Relaxed structures: YSc2In3N6

In YSc2In3N6, one N atom in 18 (site 1 of 6) was replaced by C or Si. All runs used one cell of 36 atoms, in which the atoms and the lattice relaxed.

C substituting for N (site 1 of 6) in YSc2In3N6 (P3m1), 1 in 18, spin-polarized, relaxed in PBEsol (VASP):
{"group": "P31m", "cell": {"a": 5.723, "c": 15.818}, "sites": [["C", "1a", 0, 0, 0.9073], ["In", "1a", 0, 0, 0.1698], ["In", "2b", "1/3", "2/3", 0.1701], ["In", "3c", 0, 0.3322, 0.8275], ["In", "3c", 0, 0.3332, 0.3402], ["N", "1a", 0, 0, 0.4255], ["N", "2b", "1/3", "2/3", 0.4257], ["N", "2b", "1/3", "2/3", 0.912], ["N", "3c", 0, 0.3319, 0.5818], ["N", "3c", 0, 0.3333, 0.0863], ["N", "3c", 0, 0.6625, 0.7376], ["N", "3c", 0, 0.6666, 0.2557], ["Sc", "1a", 0, 0, 0.6636], ["Sc", "2b", "1/3", "2/3", 0.6644], ["Sc", "3c", 0, 0.6667, 0.5027], ["Y", "3c", 0, 0.6651, 0.998]]}
